Crystal record: La8Se3O (Cm)

This crystal was modelled from Sc2S (P63mc) by replacing S by O, then replacing Sc by La, then replacing 75% of the O by Se in an ordered pattern.

Method
The geometry is from r2SCAN (our DFT code, 500 eV cutoff) under symmetry constraints. Values from PBEsol (our DFT code) follow a separate relaxation.

Computing times, on virtual CPUs of a shared AMD EPYC server
Method | k-points | One run
r2SCAN (our DFT code) | 9×9×9 | 4.6 min on 16 CPUs
r2SCAN (VASP) | 9×9×9 | not given
PBEsol (our DFT code) | 9×9×9 | 3.1 min on 16 CPUs
r2SCAN (our DFT code, second run) | 9×9×9 | 6 min on 4 CPUs
One run is the wall time to compute the 12-atom cell from scratch, at fixed geometry with those k-points, plus any analysis of its bands, orbitals and charges, which differs between methods.

The density of states is a broadened average over interpolated bands, and can be 20% or more from the value at the Fermi level itself.

Structure
The crystal is monoclinic (Cm). Its primitive cell in POSCAR format:
La8Se3O
1.0
-4.0665 0 0
0 7.3027 -0.0787
2.0332 -3.4992 -13.2432
Se O La
3 1 8
Direct
0.5679 0.9277 0.1358
0.0663 0.4256 0.1327
0.3132 0.9547 0.6263
0.8192 0.4578 0.6385
0.998 0.0271 0.996
0.499 0.5384 0.9981
0.7603 0.6824 0.5206
0.2638 0.2756 0.5276
0.8723 0.227 0.7445
0.3698 0.6499 0.7396
0.1361 0.8159 0.2723
0.6348 0.3186 0.2696

Properties
Method | Formation energy (eV/atom) | Volume per atom (Å³) | Density of states within 0.4 eV of E_F (states/eV per atom)
r2SCAN | −1.425 | 32.87 | 1.17
PBEsol | −1.262 | 31.09 | 1.28

It has no band gap in r2SCAN, and the states at the Fermi level are mainly La d. The machine-learned potential SevenNet-0 has no result, as it relaxes the crystal to another structure.

Stability
Its r2SCAN energy of mixing from La2O and La2Se in the P63mc structure is +34 meV/atom.